Relaxed structures: FeIrGa

One point defect at a time was put into FeIrGa: Fe vacancy; Ir-on-Ga antisite; O interstitial. The perfect cell has 27 atoms. Its lattice was held, and the atoms relaxed.

FeIrGa (P-62m), spin-polarized, relaxed in r2SCAN:
{"group": "P-62m", "cell": {"a": 7.158, "c": 2.84}, "sites": [["Fe", "3f", 0, 0.375, 0], ["Ga", "3g", 0, 0.7049, 0.5], ["Ir", "1a", 0, 0, 0], ["Ir", "2d", "1/3", "2/3", 0.5]]}

A neutral Fe vacancy in FeIrGa (P-62m), 27-atom cell, spin-polarized, relaxed in r2SCAN:
{"group": "Amm2", "cell": {"a": 8.521, "b": 12.399, "c": 7.158}, "sites": [["Fe", "4c", 0.3258, 0, 0.3797], ["Fe", "4d", 0, 0.1916, 0.8071], ["Fe", "8f", 0.3332, 0.188, 0.8136], ["Ga", "2b", 0.5, 0, 0.7071], ["Ga", "4c", 0.1643, 0, 0.688], ["Ga", "4e", 0.5, 0.1462, 0.1482], ["Ga", "8f", 0.1583, 0.1401, 0.1558], ["Ir", "2a", 0, 0, 0.9755], ["Ir", "4c", 0.3314, 0, 0.0007], ["Ir", "4e", 0.5, 0.1661, 0.501], ["Ir", "8f", 0.1697, 0.1728, 0.5046]]}

A neutral Fe vacancy in FeIrGa (P-62m), 27-atom cell, spin-polarized, relaxed in PBEsol:
{"group": "Amm2", "cell": {"a": 8.336, "b": 12.321, "c": 7.114}, "sites": [["Fe", "4c", 0.3383, 0, 0.3745], ["Fe", "4d", 0, 0.1887, 0.8106], ["Fe", "8f", 0.3322, 0.1856, 0.8157], ["Ga", "2b", 0.5, 0, 0.7036], ["Ga", "4c", 0.1667, 0, 0.6834], ["Ga", "4e", 0.5, 0.1472, 0.1499], ["Ga", "8f", 0.1595, 0.1407, 0.1575], ["Ir", "2a", 0, 0, 0.9741], ["Ir", "4c", 0.3317, 0, 0.9991], ["Ir", "4e", 0.5, 0.1682, 0.5017], ["Ir", "8f", 0.1683, 0.1735, 0.5048]]}

A neutral Ir-on-Ga antisite in FeIrGa (P-62m), 27-atom cell, spin-polarized, relaxed in r2SCAN:
{"group": "Amm2", "cell": {"a": 8.521, "b": 12.399, "c": 7.158}, "sites": [["Fe", "2b", 0.5, 0, 0.3728], ["Fe", "4c", 0.1633, 0, 0.3883], ["Fe", "4e", 0.5, 0.1879, 0.8053], ["Fe", "8f", 0.1612, 0.1818, 0.8108], ["Ga", "4c", 0.3184, 0, 0.7053], ["Ga", "4d", 0, 0.1477, 0.1507], ["Ga", "8f", 0.3344, 0.1487, 0.1448], ["Ir", "2a", 0, 0, 0.7069], ["Ir", "2b", 0.5, 0, 0.9903], ["Ir", "4c", 0.1673, 0, 0.0178], ["Ir", "4d", 0, 0.1735, 0.4934], ["Ir", "8f", 0.3339, 0.1666, 0.4964]]}

A neutral Ir-on-Ga antisite in FeIrGa (P-62m), 27-atom cell, spin-polarized, relaxed in PBEsol:
{"group": "Amm2", "cell": {"a": 8.336, "b": 12.321, "c": 7.114}, "sites": [["Fe", "2b", 0.5, 0, 0.3692], ["Fe", "4c", 0.1612, 0, 0.3801], ["Fe", "4e", 0.5, 0.1855, 0.8097], ["Fe", "8f", 0.1605, 0.1811, 0.8123], ["Ga", "4c", 0.3197, 0, 0.7017], ["Ga", "4d", 0, 0.1496, 0.1504], ["Ga", "8f", 0.3345, 0.1499, 0.147], ["Ir", "2a", 0, 0, 0.705], ["Ir", "2b", 0.5, 0, 0.9909], ["Ir", "4c", 0.1674, 0, 0.0168], ["Ir", "4d", 0, 0.1711, 0.4955], ["Ir", "8f", 0.3336, 0.1667, 0.4973]]}

A neutral O interstitial in FeIrGa (P-62m), 27-atom cell, spin-polarized, relaxed in r2SCAN:
28
Lattice="7.1585 0 0 -3.5792 6.1994 0 0 0 8.5212" pbc="T T T"
Ir 0.001 0.019 0.014
Fe 1.336 2.312 0.014
Fe 4.882 3.908 0.014
Fe 0.93 6.166 0.014
Ga 6.033 1.827 1.397
Ir 3.518 2.061 1.425
Ir 0.016 4.071 1.419
Ga 2.526 4.386 1.429
Ga -1.455 6.161 1.407
Fe -2.199 3.87 2.683
Fe 0.856 6.168 2.696
Ir 0.009 0.081 2.791
Fe 1.353 2.301 2.863
Ir 3.568 1.744 4.275
Ga 6.084 1.779 4.275
O 3.847 3.726 4.275
Ir -0.024 4.04 4.275
Ga 2.291 4.738 4.275
Ga -1.53 6.047 4.275
Fe 1.353 2.301 5.687
Ir 0.009 0.081 5.759
Fe -2.199 3.87 5.867
Fe 0.856 6.168 5.854
Ir 3.518 2.061 7.125
Ir 0.016 4.071 7.131
Ga 2.526 4.386 7.121
Ga -1.455 6.161 7.143
Ga 6.033 1.827 7.152

A neutral O interstitial in FeIrGa (P-62m), 27-atom cell, spin-polarized, relaxed in PBEsol:
28
Lattice="7.1137 0 0 -3.5568 6.1606 0 0 0 8.3359" pbc="T T T"
Fe 1.315 2.259 0.014
Fe 4.861 3.874 0.014
Fe 0.914 6.132 0.014
Ir 3.547 6.152 0.014
Ga 6.018 1.822 1.375
Ir 3.525 2.04 1.39
Ir 0.007 4.068 1.378
Ga 2.502 4.325 1.408
Ga -1.441 6.136 1.386
Fe -2.183 3.863 2.61
Ir -0.001 0.057 2.737
Fe 0.867 6.128 2.685
Fe 1.325 2.28 2.797
Ir 3.543 1.791 4.182
Ga 6.044 1.77 4.182
O 3.885 3.748 4.182
Ir -0.08 4.027 4.182
Ga 2.231 4.648 4.182
Ga -1.514 6.052 4.182
Ir -0.001 0.057 5.627
Fe 1.325 2.28 5.567
Fe 0.867 6.128 5.679
Fe -2.183 3.863 5.754
Ga 6.018 1.822 6.989
Ir 3.525 2.04 6.974
Ir 0.007 4.068 6.986
Ga 2.502 4.325 6.956
Ga -1.441 6.136 6.978
